Relaxed structures: CsMgCl3

Films of CsMgCl3 with (11-20) faces were cut to different thicknesses. Each has the bulk's composition, and bare surfaces. Indices refer to the conventional cell of the ordered crystal (P63/mmc). The in-plane lattice was held at the bulk's, and all atoms relaxed.

The (11-20) surface of CsMgCl3 (P63/mmc), 7.5 Å film, relaxed in PBE (GPAW):
20
Lattice="6.261 0 0 0 12.875 0 0 0 20.1473" pbc="T T F"
Cl 1.565 5.399 6.7
Cl 4.696 7.476 6.7
Cl 4.696 4.434 8.343
Mg 0 6.437 8.266
Mg 3.131 6.437 8.266
Cl 1.565 8.441 8.343
Cs 1.565 2.402 8.394
Cs 4.696 10.473 8.394
Cl 4.696 0.917 10.014
Cl 1.565 11.958 10.014
Cl 1.565 5.521 10.133
Cl 4.696 7.354 10.133
Cl 1.565 2.004 11.805
Cs 4.696 4.036 11.753
Cs 1.565 8.839 11.753
Cl 4.696 10.871 11.805
Mg 0 0 11.882
Mg 3.131 0 11.882
Cl 4.696 1.038 13.447
Cl 1.565 11.837 13.447

The (11-20) surface of CsMgCl3 (P63/mmc), 11.2 Å film, relaxed in PBE (GPAW):
30
Lattice="6.261 0 0 0 12.875 0 0 0 23.8735" pbc="T T F"
Cl 1.565 5.407 6.566
Cl 4.696 7.468 6.566
Mg 0 6.437 8.142
Mg 3.131 6.437 8.142
Cl 4.696 4.42 8.281
Cl 1.565 8.455 8.281
Cs 1.565 2.487 8.407
Cs 4.696 10.388 8.407
Cl 1.565 5.498 9.97
Cl 4.696 7.377 9.97
Cl 4.696 0.961 10.204
Cl 1.565 11.914 10.204
Mg 0 0 11.937
Mg 3.131 0 11.937
Cl 1.565 1.975 11.937
Cs 4.696 4.411 11.937
Cs 1.565 8.464 11.937
Cl 4.696 10.9 11.937
Cl 4.696 0.961 13.67
Cl 1.565 11.914 13.67
Cl 1.565 5.498 13.904
Cl 4.696 7.377 13.904
Cs 1.565 2.487 15.467
Cs 4.696 10.388 15.467
Cl 4.696 4.42 15.593
Cl 1.565 8.455 15.593
Mg 0 6.437 15.731
Mg 3.131 6.437 15.731
Cl 1.565 5.407 17.308
Cl 4.696 7.468 17.308

The (11-20) surface of CsMgCl3 (P63/mmc), 14.9 Å film, relaxed in PBE (GPAW):
40
Lattice="6.261 0 0 0 12.875 0 0 0 27.5998" pbc="T T F"
Cl 1.565 5.416 6.618
Cl 4.696 7.459 6.618
Mg 0 6.437 8.201
Mg 3.131 6.437 8.201
Cl 4.696 4.428 8.336
Cl 1.565 8.447 8.336
Cs 1.565 2.473 8.386
Cs 4.696 10.402 8.386
Cl 1.565 5.493 10.033
Cl 4.696 7.382 10.033
Cl 4.696 0.939 10.067
Cl 1.565 11.936 10.067
Mg 0 0 11.825
Mg 3.131 0 11.825
Cl 1.565 1.975 11.871
Cs 4.696 4.36 11.948
Cs 1.565 8.514 11.948
Cl 4.696 10.9 11.871
Cl 4.696 1.01 13.509
Cl 1.565 11.865 13.509
Cl 1.565 5.428 14.091
Cl 4.696 7.447 14.091
Cs 1.565 2.077 15.652
Cl 4.696 4.463 15.729
Cl 1.565 8.412 15.729
Cs 4.696 10.798 15.652
Mg 0 6.437 15.774
Mg 3.131 6.437 15.774
Cl 1.565 5.498 17.532
Cl 4.696 7.377 17.532
Cl 4.696 0.944 17.566
Cl 1.565 11.931 17.566
Cs 4.696 3.964 19.214
Cs 1.565 8.911 19.214
Cl 1.565 2.009 19.264
Cl 4.696 10.866 19.264
Mg 0 0 19.399
Mg 3.131 0 19.399
Cl 4.696 1.022 20.982
Cl 1.565 11.853 20.982
